Relaxed structures: MgSc2In

In MgSc2In, a fraction x of the Mg atoms was replaced by Cd. Every composition used one cell of 12 atoms with 3 of these sites, and the atoms and the lattice relaxed.

MgSc2In (C2/m), relaxed in r2SCAN (our DFT code):
{"group": "C2/m", "cell": {"a": 6.478, "b": 6.474, "c": 4.279, "beta": 90.02}, "sites": [["In", "2b", 0, 0.5, 0], ["Mg", "2a", 0, 0, 0], ["Sc", "4f", 0.25, 0.25, 0.5]]}

MgSc2In (C2/m), relaxed in PBEsol (our DFT code):
{"group": "C2/m", "cell": {"a": 6.435, "b": 6.427, "c": 4.213, "beta": 90.01}, "sites": [["In", "2b", 0, 0.5, 0], ["Mg", "2a", 0, 0, 0], ["Sc", "4f", 0.25, 0.25, 0.5]]}

MgSc2In (C2/m), relaxed in BEEF-vdW (VASP):
{"group": "C2/m", "cell": {"a": 6.515, "b": 6.507, "c": 4.293, "beta": 90.01}, "sites": [["In", "2b", 0, 0.5, 0], ["Mg", "2a", 0, 0, 0], ["Sc", "4f", 0.25, 0.25, 0.5]]}

MgSc2In (C2/m), relaxed in r2SCAN+D3(BJ)-ATM (our DFT code):
{"group": "C2/m", "cell": {"a": 6.444, "b": 6.439, "c": 4.259, "beta": 90.02}, "sites": [["In", "2b", 0, 0.5, 0], ["Mg", "2a", 0, 0, 0], ["Sc", "4f", 0.25, 0.25, 0.5]]}

MgSc2In (C2/m), relaxed in HSE06 (our DFT code):
{"group": "C2/m", "cell": {"a": 6.461, "b": 6.467, "c": 4.31, "beta": 90.03}, "sites": [["In", "2b", 0, 0.5, 0], ["Mg", "2a", 0, 0, 0], ["Sc", "4f", 0.25, 0.25, 0.5]]}

Mg2CdSc6In3 (C2/m), relaxed in PBEsol (our DFT code):
{"group": "C2/m", "cell": {"a": 10.522, "b": 6.451, "c": 7.688, "beta": 95.21}, "sites": [["Cd", "2a", 0, 0, 0], ["In", "2b", 0, 0.5, 0], ["In", "4i", 0.1696, 0, 0.6622], ["Mg", "4i", 0.1664, 0.5, 0.6639], ["Sc", "4e", 0.25, 0.25, 0], ["Sc", "8j", 0.0817, 0.2481, 0.3299]]}

Mg2CdSc6In3 (C2/m), relaxed in BEEF-vdW (VASP):
{"group": "C2/m", "cell": {"a": 10.722, "b": 6.54, "c": 7.809, "beta": 94.72}, "sites": [["Cd", "2a", 0, 0, 0], ["In", "2b", 0, 0.5, 0], ["In", "4i", 0.1698, 0, 0.6618], ["Mg", "4i", 0.1669, 0.5, 0.6651], ["Sc", "4e", 0.25, 0.25, 0], ["Sc", "8j", 0.0819, 0.2491, 0.3313]]}

Mg2CdSc6In3 (C2/m), relaxed in r2SCAN+D3(BJ)-ATM (our DFT code):
{"group": "C2/m", "cell": {"a": 10.617, "b": 6.454, "c": 7.723, "beta": 94.51}, "sites": [["Cd", "2a", 0, 0, 0], ["In", "2b", 0, 0.5, 0], ["In", "4i", 0.1699, 0, 0.6616], ["Mg", "4i", 0.1668, 0.5, 0.664], ["Sc", "4e", 0.25, 0.25, 0], ["Sc", "8j", 0.0816, 0.2483, 0.33]]}

Mg2CdSc6In3 (C2/m), relaxed in HSE06 (our DFT code):
{"group": "C2/m", "cell": {"a": 10.719, "b": 6.478, "c": 7.764, "beta": 93.8}, "sites": [["Cd", "2a", 0, 0, 0], ["In", "2b", 0, 0.5, 0], ["In", "4i", 0.1696, 0, 0.6619], ["Mg", "4i", 0.1669, 0.5, 0.6648], ["Sc", "4e", 0.25, 0.25, 0], ["Sc", "8j", 0.0818, 0.249, 0.3304]]}

MgCd2Sc6In3 (C2/m), relaxed in PBEsol (our DFT code):
{"group": "C2/m", "cell": {"a": 9.898, "b": 7.026, "c": 7.811, "beta": 108.09}, "sites": [["Cd", "4i", 0.1759, 0.5, 0.6773], ["In", "2b", 0, 0.5, 0], ["In", "4i", 0.1614, 0, 0.6701], ["Mg", "2a", 0, 0, 0], ["Sc", "4e", 0.25, 0.25, 0], ["Sc", "8j", 0.085, 0.2567, 0.338]]}

CdSc2In (C2/m), relaxed in r2SCAN (our DFT code):
{"group": "C2/m", "cell": {"a": 7.061, "b": 7.08, "c": 3.531, "beta": 90.05}, "sites": [["Cd", "2a", 0, 0, 0], ["In", "2b", 0, 0.5, 0], ["Sc", "4f", 0.25, 0.25, 0.5]]}

CdSc2In (C2/m), relaxed in PBEsol (our DFT code):
{"group": "C2/m", "cell": {"a": 6.994, "b": 7.015, "c": 3.486, "beta": 90.05}, "sites": [["Cd", "2a", 0, 0, 0], ["In", "2b", 0, 0.5, 0], ["Sc", "4f", 0.25, 0.25, 0.5]]}

CdSc2In (C2/m), relaxed in r2SCAN+D3(BJ)-ATM (our DFT code):
{"group": "C2/m", "cell": {"a": 7.031, "b": 7.046, "c": 3.512, "beta": 90.03}, "sites": [["Cd", "2a", 0, 0, 0], ["In", "2b", 0, 0.5, 0], ["Sc", "4f", 0.25, 0.25, 0.5]]}
